Computed properties of La2InGa (Fm-3m)

The starting structure is a calculated one from the Alexandria database (agm002677448).

How was it computed?
Structure relaxed by r2SCAN in our DFT code. Also run on that structure: the hybrid HSE06 (our DFT code). Relaxed separately: PBEsol (our DFT code) and the machine-learned potential PET-OMat-S.

Computing times, on virtual CPUs of a shared AMD EPYC server
Method | k-points | One run
r2SCAN (our DFT code) | 9×9×9 | 19 s on 1 CPU
r2SCAN (VASP) | 9×9×9 | not given
PBEsol (our DFT code) | 9×9×9 | 14 s on 1 CPU
v2-sregTM (VASP) | 9×9×9 | not given
r2SCAN+D3(BJ)-ATM (our DFT code) | 9×9×9 | 14 s on 1 CPU
HSE06 (our DFT code) | 9×9×9 | 32 s on 8 CPUs
HSE12 (our DFT code) | 9×9×9 | 32 s on 8 CPUs
PET-OMat-S | n/a | under 1 s on 1 CPU
One run is the wall time to compute the 4-atom cell from scratch, at fixed geometry with those k-points, plus any analysis of its bands, orbitals and charges, which differs between methods.

The Fermi velocity is from interpolated bands, which at times puts it 10 to 20% too low. HSE06 tends to make a metal's bands too wide and its moments too large, so a GGA is often nearer to measurement. The density of states is a broadened average over interpolated bands, and can be 20% or more from the value at the Fermi level itself.

Where are the atoms?
data_La2InGa
_symmetry_space_group_name_H-M 'Fm-3m'
_symmetry_Int_Tables_number 225
_cell_length_a 7.745
_cell_length_b 7.745
_cell_length_c 7.745
_cell_angle_alpha 90
_cell_angle_beta 90
_cell_angle_gamma 90
loop_
_atom_site_label
_atom_site_fract_x
_atom_site_fract_y
_atom_site_fract_z
Ga1 0 0 0.5
In1 0 0 0
La1 0.25 0.25 0.25

What does the calculation predict?
Property | r2SCAN | HSE06 | PBEsol | PET-OMat-S
Formation energy (eV/atom) | −0.608 | n/a | −0.519 | −0.520
Volume per atom (Å³) | 29.03 | n/a | 27.68 | 29.15
Bulk modulus (GPa) | n/a | n/a | 56 | 49
Density of states at E_F (states/eV per atom) | 0.49 | 0.36 | 0.66 | n/a
Shear modulus (GPa) | n/a | n/a | 25 | 19
Debye temperature from elasticity (K) | n/a | n/a | 207 | 183
Highest phonon at Γ (cm⁻¹) | n/a | n/a | 121 | 116
Mean Fermi velocity (10⁵ m/s) | 4.2 | 5.2 | 3.1 | n/a

It has no band gap in r2SCAN. It has none in HSE06 or HSE12 either.

What is known of its stability?
At 0 K, PBEsol finds no imaginary vibration at the zone centre.